Relaxed structures: HfTiO4

One point defect at a time was put into HfTiO4: O vacancy (next to 2 Hf and 2 Ti); H interstitial. The perfect cell has 24 atoms. Its lattice was held, and the atoms relaxed.

A neutral H interstitial in HfTiO4 (Pc), 24-atom cell, spin-polarized, relaxed in r2SCAN (VASP):
25
Lattice="-4.5748 0 4.8363 -0.4205 5.3222 -4.818 -0.4205 -5.3222 -4.818" pbc="T T T"
O -0.968 0.415 -7.244
Ti -1.613 1.683 -5.985
O -2.431 -2.007 -5.029
O -4.797 -0.61 -4.637
O -2.295 0.631 -4.627
Hf -1.471 4.159 -3.507
Hf -1.456 -1.124 -3.439
Hf -3.924 1.182 -3.417
O -2.557 -2.983 -2.482
O -5.012 -2.344 -2.549
O -2.538 2.438 -2.496
O -0.526 0.448 -2.391
O -3.022 4.952 -2.42
O -2.991 -0.356 -2.301
Ti -1.064 1.926 -1.225
Ti -3.685 3.692 -1.164
Ti -3.747 -1.726 -1.141
H -2.302 0.092 -0.722
O -1.979 -2.021 -0.268
O -4.484 2.039 -0.277
O -4.423 -3.324 -0.196
O -1.936 0.58 0.053
O -4.384 -0.598 0.194
Hf -3.588 1.182 1.348
O -4.635 -2.321 2.374

A neutral H interstitial in HfTiO4 (Pc), 24-atom cell, spin-polarized, relaxed in PBEsol (VASP):
25
Lattice="-4.5392 0 4.82 -0.4373 5.2682 -4.8207 -0.4373 -5.2682 -4.8207" pbc="T T T"
O -0.993 0.389 -7.235
Ti -1.633 1.661 -5.985
O -2.454 -1.995 -5.045
O -4.782 -0.588 -4.641
O -2.299 0.609 -4.624
Hf -1.483 4.108 -3.519
Hf -1.472 -1.13 -3.441
Hf -3.934 1.183 -3.431
O -4.984 -2.329 -2.575
O -2.532 -2.931 -2.51
O -2.511 2.423 -2.516
O -0.536 0.426 -2.379
O -2.985 -0.328 -2.292
Ti -3.748 -1.696 -1.155
Ti -1.064 1.903 -1.235
Ti -3.676 3.662 -1.175
H -2.302 0.075 -0.757
O -1.999 -2.008 -0.278
O -4.49 2.028 -0.292
O -4.432 -3.29 -0.219
O -1.924 0.568 0.037
O -4.361 -0.58 0.189
Hf -3.568 1.18 1.332
O -4.58 -2.317 2.339
O -2.581 -0.347 2.39
